Relaxed structures: WMoSe2Te2

One point defect at a time was put into WMoSe2Te2: Te-on-Se antisite (next to 3 W); W vacancy. The perfect cell has 24 atoms. Its lattice was held, and the atoms relaxed.

A neutral Te-on-Se antisite (next to 3 W) in WMoSe2Te2 (P3m1), 24-atom cell, relaxed in rev-vdW-DF2 (VASP):
{"group": "P3m1", "cell": {"a": 6.836, "c": 13.532}, "sites": [["Mo", "1a", 0, 0, 0.7576], ["Mo", "3d", 0.5002, 0.0005, 0.7585], ["Se", "1c", "2/3", "1/3", 0.8782], ["Se", "3d", 0.1663, 0.3327, 0.8779], ["Se", "3d", 0.5002, 0.0005, 0.3738], ["Te", "1a", 0, 0, 0.1171], ["Te", "1a", 0, 0, 0.3881], ["Te", "1c", "2/3", "1/3", 0.6194], ["Te", "3d", 0.1675, 0.335, 0.62], ["Te", "3d", 0.5006, 0.0011, 0.1127], ["W", "1c", "2/3", "1/3", 0.2528], ["W", "3d", 0.17, 0.34, 0.2526]]}

A neutral W vacancy in WMoSe2Te2 (P3m1), 24-atom cell, relaxed in rev-vdW-DF2 (VASP):
{"group": "P3m1", "cell": {"a": 6.836, "c": 13.532}, "sites": [["Mo", "1c", "2/3", "1/3", 0.7519], ["Mo", "3d", 0.166, 0.332, 0.7532], ["Se", "1b", "1/3", "2/3", 0.8724], ["Se", "1c", "2/3", "1/3", 0.3715], ["Se", "3d", 0.1785, 0.357, 0.3786], ["Se", "3d", 0.3352, 0.1676, 0.8728], ["Te", "1b", "1/3", "2/3", 0.6162], ["Te", "1c", "2/3", "1/3", 0.1436], ["Te", "3d", 0.1635, 0.3269, 0.11], ["Te", "3d", 0.3326, 0.1663, 0.6139], ["W", "3d", 0.2848, 0.1424, 0.2677]]}
